Relaxed structures: HfSe2

In HfSe2, every Hf atom was replaced by V, Zr, Sn or Ta. Each began in the structure of HfSe2, and the atoms and the lattice relaxed within its symmetry.

TaSe2 (P-3m1), held on the lattice of HfSe2, relaxed in PBE+D3(BJ) (VASP):
{"group": "P-3m1", "cell": {"a": 3.714, "c": 6.082}, "sites": [["Se", "2d", "1/3", "2/3", 0.2556], ["Ta", "1a", 0, 0, 0]]}
